Relaxed structures: PtAu15

One point defect at a time was put into PtAu15: Au vacancy (site 1 of 5); Au vacancy (site 5 of 5); Pt-on-Au antisite (site 5 of 5). The perfect cell has 32 atoms. Its lattice was held, and the atoms relaxed.

A neutral Au vacancy (site 1 of 5) in PtAu15 (P-6m2), 32-atom cell, relaxed in r2SCAN:
{"group": "P-6m2", "cell": {"a": 5.724, "c": 19.655}, "sites": [["Au", "1b", 0, 0, 0.5], ["Au", "2h", "1/3", "2/3", 0.1211], ["Au", "2h", "1/3", "2/3", 0.375], ["Au", "3j", 0.501, 0.002, 0], ["Au", "3k", 0.501, 0.002, 0.5], ["Au", "6n", 0.0013, 0.5006, 0.2474], ["Au", "6n", 0.3296, 0.1648, 0.1219], ["Au", "6n", 0.3316, 0.1658, 0.3718], ["Pt", "2g", 0, 0, 0.2467]]}

A neutral Au vacancy (site 1 of 5) in PtAu15 (P-6m2), 32-atom cell, relaxed in PBEsol:
{"group": "P-6m2", "cell": {"a": 5.68, "c": 19.346}, "sites": [["Au", "1b", 0, 0, 0.5], ["Au", "2h", "1/3", "2/3", 0.1219], ["Au", "2h", "1/3", "2/3", 0.3747], ["Au", "3j", 0.5008, 0.0016, 0], ["Au", "3k", 0.5009, 0.0017, 0.5], ["Au", "6n", 0.001, 0.5005, 0.2477], ["Au", "6n", 0.3298, 0.1649, 0.1221], ["Au", "6n", 0.3317, 0.1658, 0.3723], ["Pt", "2g", 0, 0, 0.2471]]}

A neutral Au vacancy (site 5 of 5) in PtAu15 (P-6m2), 32-atom cell, relaxed in r2SCAN:
31
Lattice="5.7241 0 0 -2.862 4.9572 0 0 0 19.6547" pbc="T T T"
Au 1.517 2.429 0.035
Pt -2.745 4.89 0.022
Au -1.331 2.395 0.13
Au 0.122 4.912 0.13
Au 1.334 0.862 2.416
Au 2.782 3.371 2.416
Au -0.071 3.346 2.486
Au 2.813 0.044 4.829
Au 5.652 0.041 4.804
Au 4.23 2.499 4.829
Au 1.387 2.504 4.852
Au 4.267 0.841 7.33
Au -0.032 3.323 7.318
Au 1.389 0.843 7.365
Au 2.826 3.333 7.365
Au 2.853 0.002 9.799
Pt 5.712 0.007 9.806
Au 1.414 2.488 9.815
Au 4.286 2.485 9.799
Au 1.425 0.82 12.247
Au 2.864 3.313 12.247
Au 4.299 0.823 12.252
Au -0.002 3.306 12.301
Au 1.456 2.464 14.747
Au -1.419 2.464 14.773
Au -2.847 4.948 14.766
Au 0.019 4.954 14.773
Au 0.04 3.282 17.238
Au 1.465 0.801 17.264
Au 4.333 0.803 17.314
Au 2.901 3.288 17.264

A neutral Au vacancy (site 5 of 5) in PtAu15 (P-6m2), 32-atom cell, relaxed in PBEsol:
31
Lattice="5.6797 0 0 -2.8399 4.9188 0 0 0 19.3456" pbc="T T T"
Au 1.48 2.425 0.033
Pt -2.755 4.87 0.024
Au -1.348 2.395 0.111
Au 0.092 4.889 0.111
Au 1.347 0.844 2.387
Au -0.049 3.307 2.439
Au 2.782 3.33 2.387
Au 5.624 0.032 4.742
Au 2.804 0.035 4.757
Au 1.387 2.479 4.789
Au 4.212 2.473 4.757
Au 1.384 0.834 7.243
Au 4.237 0.833 7.213
Au -0.028 3.296 7.208
Au 2.809 3.304 7.243
Au 2.831 0.003 9.646
Au 4.253 2.465 9.646
Pt 5.668 0.007 9.651
Au 1.405 2.468 9.66
Au 1.416 0.814 12.064
Au 4.267 0.815 12.067
Au -0.001 3.28 12.104
Au 2.843 3.286 12.064
Au -1.408 2.446 14.54
Au 1.442 2.447 14.519
Au -2.826 4.91 14.535
Au 0.017 4.915 14.54
Au 1.448 0.799 16.985
Au 4.293 0.8 17.023
Au 0.032 3.261 16.968
Au 2.872 3.266 16.985

A neutral Pt-on-Au antisite (site 5 of 5) in PtAu15 (P-6m2), 32-atom cell, relaxed in r2SCAN:
32
Lattice="5.7241 0 0 -2.862 4.9572 0 0 0 19.6547" pbc="T T T"
Pt 5.718 0.004 0.031
Au -1.423 2.471 0.042
Au 1.43 2.479 0.004
Au 0.011 4.954 0.042
Au 1.43 0.823 2.428
Pt 4.309 0.817 2.435
Au 2.864 3.307 2.428
Au 0.01 3.299 2.47
Au 2.867 0.013 4.872
Au 5.716 0.005 4.867
Au 1.437 2.475 4.913
Au 4.285 2.468 4.872
Au -0.013 3.312 7.328
Au 1.415 0.824 7.375
Au 4.292 0.827 7.384
Au 2.856 3.32 7.375
Pt 5.718 0.003 9.819
Au -1.432 2.485 9.816
Au 1.42 2.485 9.81
Au -0.006 4.955 9.816
Au 1.419 0.826 12.25
Au 4.293 0.826 12.251
Au -0.005 3.308 12.3
Au 2.856 3.316 12.25
Au 2.865 0.006 14.754
Au 1.44 2.473 14.757
Au 4.289 2.473 14.754
Au -2.86 4.956 14.752
Au 0.006 3.301 17.211
Au 1.435 0.813 17.255
Au 4.309 0.817 17.253
Au 2.876 3.308 17.255

A neutral Pt-on-Au antisite (site 5 of 5) in PtAu15 (P-6m2), 32-atom cell, relaxed in PBEsol:
32
Lattice="5.6797 0 0 -2.8399 4.9188 0 0 0 19.3456" pbc="T T T"
Pt 5.673 0.004 0.026
Au -1.415 2.453 0.033
Au 1.419 2.46 0.004
Au 0.008 4.918 0.033
Au 1.418 0.817 2.396
Pt 4.273 0.812 2.399
Au 0.007 3.275 2.428
Au 2.841 3.282 2.396
Au 2.844 0.011 4.804
Au 5.672 0.004 4.8
Au 1.425 2.457 4.833
Au 4.253 2.45 4.804
Au -0.008 3.284 7.222
Au 1.408 0.816 7.256
Au 4.261 0.819 7.261
Au 2.837 3.291 7.256
Pt 5.676 0.002 9.665
Au -1.42 2.464 9.663
Au 1.413 2.463 9.659
Au -0.004 4.917 9.663
Au 1.411 0.818 12.066
Au 4.262 0.819 12.067
Au -0.002 3.281 12.101
Au 2.836 3.288 12.066
Au 2.842 0.005 14.52
Au 1.427 2.455 14.523
Au 4.256 2.455 14.52
Au -2.838 4.918 14.52
Au 0.002 3.278 16.94
Au 1.42 0.81 16.972
Au 4.272 0.813 16.971
Au 2.848 3.284 16.972
